Relaxed structures: NbRh3

The amount of Pd in NbRh3 was varied, by putting it in place of one Nb atom in cells of 32 and 16 atoms. In each cell the atoms and the lattice relaxed.

NbRh3 (Pm-3m), relaxed in LAK (VASP):
{"group": "Pm-3m", "cell": {"a": 3.941}, "sites": [["Nb", "1a", 0, 0, 0], ["Rh", "3c", 0, 0.5, 0.5]]}

Pd substituting for Nb in NbRh3 (Pm-3m), 12.5% Pd, relaxed in r2SCAN (our DFT code):
{"group": "Pm-3m", "cell": {"a": 7.726}, "sites": [["Nb", "1b", 0.5, 0.5, 0.5], ["Nb", "3c", 0, 0.5, 0.5], ["Nb", "3d", 0, 0, 0.5], ["Pd", "1a", 0, 0, 0], ["Rh", "12i", 0, 0.2508, 0.2508], ["Rh", "12j", 0.2503, 0.2503, 0.5]]}

Pd substituting for Nb in NbRh3 (Pm-3m), 12.5% Pd, relaxed in PBEsol (our DFT code):
{"group": "Pm-3m", "cell": {"a": 7.684}, "sites": [["Nb", "1b", 0.5, 0.5, 0.5], ["Nb", "3c", 0, 0.5, 0.5], ["Nb", "3d", 0, 0, 0.5], ["Pd", "1a", 0, 0, 0], ["Rh", "12i", 0, 0.2505, 0.2505], ["Rh", "12j", 0.2502, 0.2502, 0.5]]}

Pd substituting for Nb in NbRh3 (Pm-3m), 12.5% Pd, relaxed in HSE06 (our DFT code):
{"group": "Pm-3m", "cell": {"a": 7.685}, "sites": [["Nb", "1b", 0.5, 0.5, 0.5], ["Nb", "3c", 0, 0.5, 0.5], ["Nb", "3d", 0, 0, 0.5], ["Pd", "1a", 0, 0, 0], ["Rh", "12i", 0, 0.2512, 0.2512], ["Rh", "12j", 0.2503, 0.2503, 0.5]]}

Pd substituting for Nb in NbRh3 (Pm-3m), 25% Pd, relaxed in r2SCAN (our DFT code):
{"group": "Im-3m", "cell": {"a": 7.72}, "sites": [["Nb", "6b", 0, 0, 0.5], ["Pd", "2a", 0, 0, 0], ["Rh", "24h", 0, 0.2508, 0.2508]]}

Pd substituting for Nb in NbRh3 (Pm-3m), 25% Pd, relaxed in PBEsol (our DFT code):
{"group": "Im-3m", "cell": {"a": 7.677}, "sites": [["Nb", "6b", 0, 0, 0.5], ["Pd", "2a", 0, 0, 0], ["Rh", "24h", 0, 0.2506, 0.2506]]}

Pd substituting for Nb in NbRh3 (Pm-3m), 25% Pd, relaxed in LAK (VASP):
{"group": "Im-3m", "cell": {"a": 7.876}, "sites": [["Nb", "6b", 0, 0, 0.5], ["Pd", "2a", 0, 0, 0], ["Rh", "24h", 0, 0.2515, 0.2515]]}

Pd substituting for Nb in NbRh3 (Pm-3m), 25% Pd, relaxed in HSE06 (our DFT code):
{"group": "Im-3m", "cell": {"a": 7.68}, "sites": [["Nb", "6b", 0, 0, 0.5], ["Pd", "2a", 0, 0, 0], ["Rh", "24h", 0, 0.2512, 0.2512]]}
